Ag3BiTe3 (R3c)

Ag3BiTe3 was derived from Ag3AsS3 (R3c) by replacing S by Te, then replacing As by Bi.

How was it computed?
Structure relaxed by r2SCAN in our DFT code. Also run on that structure: the hybrid HSE06@PBE (GPAW). Relaxed separately: PBEsol (our DFT code).

Computing times, on virtual CPUs of a shared Intel Xeon (Granite Rapids) server
Method | k-points | One run
r2SCAN (our DFT code) | 4×4×4 | 3.3 min on 2 CPUs
r2SCAN (VASP) | 4×4×4 | not given
PBEsol (our DFT code) | 4×4×4 | 4.2 min on 1 CPU
mBJ (VASP) | 4×4×4 | not given
HSE06@PBE (GPAW) | 2×2×2 | not given
One run is the wall time to compute the 14-atom cell from scratch, at fixed geometry with those k-points, plus any analysis of its bands, orbitals and charges, which differs between methods.

Spin-orbit coupling is left out of the properties listed below, though the crystal holds Bi and Te.

Where are the atoms?
The crystal is trigonal (R3c). Its primitive cell in POSCAR format:
Ag3BiTe3
1.0
6.3885 3.6884 2.9038
-6.3885 3.6884 2.9038
0 -7.3768 2.9038
Te Bi Ag
6 2 6
Direct
0.6452 0.3073 0.6379
0.3073 0.6379 0.6452
0.8073 0.1452 0.1379
0.6379 0.6452 0.3073
0.1379 0.8073 0.1452
0.1452 0.1379 0.8073
0.3433 0.3433 0.3433
0.8433 0.8433 0.8433
0.3016 0.5716 0.975
0.8016 0.475 0.0716
0.5716 0.975 0.3016
0.475 0.0716 0.8016
0.975 0.3016 0.5716
0.0716 0.8016 0.475

Bi has 3 Te at 2.95 Å.

What does the calculation predict?
Property | Method and value
Band gap (eV) | r2SCAN gives 0.60, HSE06@PBE gives 0.93, PBEsol gives 0.12
Formation energy (eV/atom) | r2SCAN gives −0.111, PBEsol gives −0.040
Volume per atom (Å³) | r2SCAN gives 29.32, PBEsol gives 27.51
Harmonic-mean electron mass (m_e) | r2SCAN gives 0.317
Harmonic-mean hole mass (m_e) | r2SCAN gives 0.49

In r2SCAN the gap is indirect.

What is known of its stability?
At 0 K, the machine-learned potential MACE-MPA-0+D3(BJ) finds no imaginary vibration at the zone centre.